Relaxed structures: Zr2ZnIn

Films of Zr2ZnIn with (100) faces were cut to different thicknesses. Each has the bulk's composition, and bare surfaces. Indices refer to the conventional cell of the ordered crystal (I4/mmm). On the tetragonal axes of the simpler crystal in which Zn and In aren't told apart, (100) is of the type {110}. The in-plane lattice was held at the bulk's, and all atoms relaxed.

Zr2ZnIn (I4/mmm), relaxed in PBEsol:
{"group": "I4/mmm", "cell": {"a": 4.329, "c": 8.35}, "sites": [["In", "2b", 0, 0, 0.5], ["Zn", "2a", 0, 0, 0], ["Zr", "4d", 0, 0.5, 0.25]]}

The (100) surface of Zr2ZnIn (I4/mmm), 4.3 Å film, relaxed in r2SCAN:
8
Lattice="4.3885 0 0 0 8.3908 0 0 0 15.1646" pbc="T T F"
In 2.194 0 6.286
Zr 0 2.18 6.524
Zr 0 6.21 6.524
Zn 2.194 4.195 6.895
Zn 0 0 8.269
Zr 2.194 2.015 8.64
Zr 2.194 6.376 8.64
In 0 4.195 8.878

The (100) surface of Zr2ZnIn (I4/mmm), 4.3 Å film, relaxed in PBEsol:
8
Lattice="4.3293 0 0 0 8.3501 0 0 0 15.1646" pbc="T T F"
In 2.165 0 6.296
Zr 0 2.196 6.537
Zr 0 6.154 6.537
Zn 2.165 4.175 6.901
Zn 0 0 8.264
Zr 2.165 1.979 8.627
Zr 2.165 6.371 8.627
In 0 4.175 8.869

The (100) surface of Zr2ZnIn (I4/mmm), 6.5 Å film, relaxed in r2SCAN:
12
Lattice="4.3885 0 0 0 8.3908 0 0 0 17.3293" pbc="T T F"
In 2.194 0 6.296
Zr 0 2.088 6.522
Zr 0 6.303 6.522
Zn 2.194 4.195 6.684
Zn 0 0 8.665
Zr 2.194 1.999 8.665
In 0 4.195 8.665
Zr 2.194 6.392 8.665
Zn 2.194 4.195 10.645
Zr 0 2.088 10.807
Zr 0 6.303 10.807
In 2.194 0 11.033

The (100) surface of Zr2ZnIn (I4/mmm), 6.5 Å film, relaxed in PBEsol:
12
Lattice="4.3293 0 0 0 8.3501 0 0 0 17.3293" pbc="T T F"
In 2.165 0 6.317
Zr 0 2.081 6.567
Zr 0 6.269 6.567
Zn 2.165 4.175 6.705
Zn 0 0 8.665
Zr 2.165 1.979 8.665
In 0 4.175 8.665
Zr 2.165 6.371 8.665
Zn 2.165 4.175 10.624
Zr 0 2.081 10.762
Zr 0 6.269 10.762
In 2.165 0 11.012

The (100) surface of Zr2ZnIn (I4/mmm), 8.7 Å film, relaxed in r2SCAN:
16
Lattice="4.3885 0 0 0 8.3908 0 0 0 19.4939" pbc="T T F"
In 2.194 0 6.331
Zr 0 2.096 6.493
Zr 0 6.294 6.493
Zn 2.194 4.195 6.645
Zn 0 0 8.55
In 0 4.195 8.627
Zr 2.194 2.067 8.668
Zr 2.194 6.324 8.668
Zr 0 2.129 10.826
Zr 0 6.262 10.826
In 2.194 0 10.867
Zn 2.194 4.195 10.944
Zn 0 0 12.849
Zr 2.194 2.099 13.001
Zr 2.194 6.292 13.001
In 0 4.195 13.163

The (100) surface of Zr2ZnIn (I4/mmm), 8.7 Å film, relaxed in PBEsol:
16
Lattice="4.3293 0 0 0 8.3501 0 0 0 19.4939" pbc="T T F"
In 2.165 0 6.383
Zr 0 2.102 6.534
Zr 0 6.248 6.534
Zn 2.165 4.175 6.67
Zn 0 0 8.567
Zr 2.165 2.061 8.677
In 0 4.175 8.653
Zr 2.165 6.289 8.677
In 2.165 0 10.841
Zr 0 2.114 10.817
Zr 0 6.237 10.817
Zn 2.165 4.175 10.927
Zn 0 0 12.824
Zr 2.165 2.073 12.96
Zr 2.165 6.277 12.96
In 0 4.175 13.111

The (100) surface of Zr2ZnIn (I4/mmm), 10.8 Å film, relaxed in r2SCAN:
20
Lattice="4.3885 0 0 0 8.3908 0 0 0 21.6586" pbc="T T F"
In 2.194 0 6.321
Zr 0 2.122 6.466
Zr 0 6.268 6.466
Zn 2.194 4.195 6.622
Zn 0 0 8.532
Zr 2.194 2.073 8.65
In 0 4.195 8.65
Zr 2.194 6.318 8.65
In 2.194 0 10.829
Zr 0 2.066 10.829
Zn 2.194 4.195 10.829
Zr 0 6.325 10.829
Zr 2.194 2.073 13.008
In 0 4.195 13.008
Zr 2.194 6.318 13.008
Zn 0 0 13.126
Zn 2.194 4.195 15.036
Zr 0 2.122 15.192
Zr 0 6.268 15.192
In 2.194 0 15.338

The (100) surface of Zr2ZnIn (I4/mmm), 10.8 Å film, relaxed in PBEsol:
20
Lattice="4.3293 0 0 0 8.3501 0 0 0 21.6586" pbc="T T F"
In 2.165 0 6.383
Zr 0 2.121 6.537
Zr 0 6.229 6.537
Zn 2.165 4.175 6.668
Zn 0 0 8.568
Zr 2.165 2.062 8.676
In 0 4.175 8.693
Zr 2.165 6.288 8.676
In 2.165 0 10.829
Zr 0 2.053 10.829
Zn 2.165 4.175 10.829
Zr 0 6.298 10.829
Zr 2.165 2.062 12.983
In 0 4.175 12.965
Zr 2.165 6.288 12.983
Zn 0 0 13.09
Zn 2.165 4.175 14.99
Zr 0 2.121 15.121
Zr 0 6.229 15.121
In 2.165 0 15.275
